Computed properties of VNb2 (I4/mmm)

VNb2 was built from VW2 (I4/mmm) by replacing W by Nb.

How was it computed?
The DFT code relaxed the cell in r2SCAN, with the DFT code's soft PAW datasets, plane waves to 500 eV, Gaussian smearing of 0.1 eV. A copy was also relaxed with the hybrid HSE06.

Computing times, on virtual CPUs of a shared AMD EPYC server
Method | k-points | One run
r2SCAN | 13×13×13 | 34 s on 1 CPU
r2SCAN+SOC | 13×13×13 | 94 s on 2 CPUs
HISS | 11×11×11 | 36 s on 6 CPUs
HSE06 | 11×11×11 | 29 s on 6 CPUs
PBEsol+DMFT (w2dynamics) | 18×18×18 | not given
One run is the wall time to compute the 3-atom cell from scratch, at fixed geometry with those k-points, plus any analysis of its bands, orbitals and charges, which differs between methods. DMFT's k-points and times are for primitive cells, which can have fewer atoms, and one run covers its bands and all the iterations of its loop.

A machine-learned potential finds that this structure, once disturbed, distorts and gains at least 5 meV per atom. The plasma energy is the unscreened one, from the bands' slopes on the Fermi surface, which was sampled on a fine grid of its own, and not on the k-mesh. It is not the plasmon's energy, which is shifted by transitions between bands. Among metals that have been measured, Drude fits to optical data mostly come within 10% of such values for simple and noble metals. They are up to about 40% lower for transition metals and their compounds, and lower still for strongly correlated ones. The mean over directions is a root mean square. The product ρλ of resistivity and mean free path follows from the Fermi surface alone, which was sampled on a fine grid of its own, and not on the k-mesh. It assumes one mean free path λ for all electrons, and gives neither ρ nor λ by itself. The smaller it is, the less resistivity a thin film's or wire's surfaces add. As a guide to real films it is rough: among metals that have been measured, fits to resistivity against thickness match it for some, and are larger for most, at times tenfold. The mean over directions is a harmonic one. HSE06 tends to make a metal's bands too wide and its moments too large, so a GGA is often nearer to measurement.

What does the calculation predict?
Property | Method and value
Formation energy (eV/atom) | r2SCAN gives 0.048, HSE06 gives 0.052
Volume per atom (Å³) | r2SCAN gives 16.47, HSE06 gives 16.29
Drude plasma energy (mean over directions), in eV | r2SCAN gives 7.24
Resistivity times mean free path, ρλ (mean over directions), in 10⁻¹⁶ Ω m² | r2SCAN gives 4.71

It has no band gap in r2SCAN, and the states at the Fermi level are mainly Nb d and V d. It has none in HISS or HSE06 either. Dynamical mean-field theory (PBEsol+DMFT in w2dynamics; U = 3 eV and J = 0.48 eV on Nb d; U = 4.9 eV and J = 0.64 eV on V d) describes the paramagnet at 600 K. Such results depend on U and J. The paramagnet is a Fermi liquid. It has a mass enhancement of 1.3 and no large unscreened d moment.

What is known of its stability?
At 0 K, the hybrid HISS in a DFT program finds no imaginary vibration at the zone centre, though HSE06 finds it unstable against strain. In r2SCAN it is unstable against its elements.

Where are the atoms?
data_VNb2
_symmetry_space_group_name_H-M 'I4/mmm'
_symmetry_Int_Tables_number 139
_cell_length_a 3.191
_cell_length_b 3.191
_cell_length_c 9.704
_cell_angle_alpha 90
_cell_angle_beta 90
_cell_angle_gamma 90
loop_
_atom_site_label
_atom_site_fract_x
_atom_site_fract_y
_atom_site_fract_z
V1 0 0 0
Nb1 0 0 0.34